Ca2AgGa (P4/mmm)

This crystal was modelled from Ca2AgIn (Pmm2) by replacing In by Ga.

Method
Structure relaxed by r2SCAN in our DFT code. Relaxed separately: the hybrid HSE06 (our DFT code).

Computing times, on virtual CPUs of a shared AMD EPYC server
Method | k-points | One run
r2SCAN (our DFT code) | 10×7×7 | 35 s on 1 CPU
MS0 (VASP) | 10×7×7 | not given
r2SCAN+SOC (our DFT code) | 10×7×7 | 67 s on 1 CPU
HSEsol (our DFT code) | 8×6×6 | 97 s on 2 CPUs
HSE06 (our DFT code) | 8×6×6 | 91 s on 2 CPUs
One run is the wall time to compute the 4-atom cell from scratch, at fixed geometry with those k-points, plus any analysis of its bands, orbitals and charges, which differs between methods.

The plasma energy is the unscreened one, from the bands' slopes on the Fermi surface, which was sampled on a fine grid of its own, and not on the k-mesh. It is not the plasmon's energy, which is shifted by transitions between bands. Among metals that have been measured, Drude fits to optical data mostly come within 10% of such values for simple and noble metals. They are up to about 40% lower for transition metals and their compounds, and lower still for strongly correlated ones. The mean over directions is a root mean square. The product ρλ of resistivity and mean free path follows from the Fermi surface alone, which was sampled on a fine grid of its own, and not on the k-mesh. It assumes one mean free path λ for all electrons, and gives neither ρ nor λ by itself. The smaller it is, the less resistivity a thin film's or wire's surfaces add. As a guide to real films it is rough: among metals that have been measured, fits to resistivity against thickness match it for some, and are larger for most, at times tenfold. The mean over directions is a harmonic one. HSE06 tends to make a metal's bands too wide and its moments too large, so a GGA is often nearer to measurement.

Structure
The crystal is tetragonal, P4/mmm (No. 123), with a = 5.219 Å, c = 3.614 Å. Its sites are Ca 2f (0, 1/2, 0); Ag 1b (0, 0, 1/2); Ga 1d (1/2, 1/2, 1/2).

Properties
Formation energy (eV/atom): r2SCAN gives −0.379, HSE06 gives −0.327
Volume per atom (Å³): r2SCAN gives 24.61, HSE06 gives 25.43
Drude plasma energy (mean over directions), in eV: r2SCAN gives 5.88
Resistivity times mean free path, ρλ (mean over directions), in 10⁻¹⁶ Ω m²: r2SCAN gives 11.1

It has no band gap in r2SCAN. It has none in HSEsol or HSE06 either. LDA in the program GPAW disagrees on the volume per atom, giving 22.71 Å³.

Stability
At 0 K, PBEsol in our DFT code finds an imaginary vibration in a supercell of 64 atoms, which may only come from too few k-points, though HSE06 finds no imaginary vibration at the zone centre.